Relaxed structures: LiSn2Cl5

In LiSn2Cl5, a fraction x of the Sn atoms was replaced by Pb. Every composition used one cell of 16 atoms with 4 of these sites, and the atoms and the lattice relaxed.

LiSn2Cl5 (P1), relaxed in PBEsol (GPAW):
16
Lattice="4.1423 4.968 0.0277 -0.7427 4.3155 6.5825 3.9417 -5.6079 6.4995" pbc="T T T"
Cl 3.369 4.237 2.284
Cl 2.603 -0.619 4.164
Sn 4.981 0.415 4.774
Sn 2.638 5.377 4.816
Cl 3.684 3.042 5.634
Cl 7.044 1.474 6.471
Li 5.781 4.152 6.515
Cl 4.702 6.436 6.513
Li 3.439 9.114 6.557
Cl 3.869 0.008 7.335
Cl 1.527 4.97 7.376
Sn 4.891 -2.36 8.102
Sn 2.549 2.602 8.144
Cl 4.968 3.591 8.825
Cl 4.203 -1.265 10.705
Cl 5.283 2.395 12.175

LiSnPbCl5 (P1), relaxed in PBEsol (GPAW):
16
Lattice="4.2223 5.1464 -0.1704 -0.6757 4.1459 6.4359 4.0442 -6.0861 6.8765" pbc="T T T"
Cl 3.495 4.392 2.12
Cl 2.791 -1.13 4.359
Sn 2.735 5.236 4.695
Sn 5.095 0.12 4.916
Cl 3.847 2.944 5.461
Li 3.534 9.197 6.239
Cl 4.849 6.288 6.331
Li 5.894 4.081 6.46
Cl 7.209 1.172 6.551
Cl 1.536 4.922 7.276
Cl 3.896 -0.194 7.496
Pb 2.652 2.419 8.03
Pb 5.011 -2.697 8.251
Cl 5.179 3.422 8.776
Cl 4.475 -2.1 11.015
Cl 5.531 1.974 12.117

LiPb2Cl5 (P1), relaxed in PBEsol (GPAW):
16
Lattice="4.2757 5.1137 -0.3689 -0.5431 3.7455 6.3996 4.2314 -6.4061 7.5192" pbc="T T T"
Cl 3.476 4.495 1.917
Cl 0.559 3.511 4.066
Cl 2.946 -1.565 4.626
Pb 2.932 4.862 4.694
Pb 5.32 -0.213 5.254
Cl 4.115 2.425 5.605
Li 3.734 8.75 5.972
Cl 5.076 5.893 6.284
Li 6.122 3.674 6.532
Cl 7.463 0.817 6.844
Cl 1.626 4.553 7.296
Cl 4.013 -0.523 7.856
Pb 2.822 2.082 8.204
Pb 5.209 -2.994 8.764
Cl 5.32 3.165 8.876
Cl 5.959 1.095 12.564
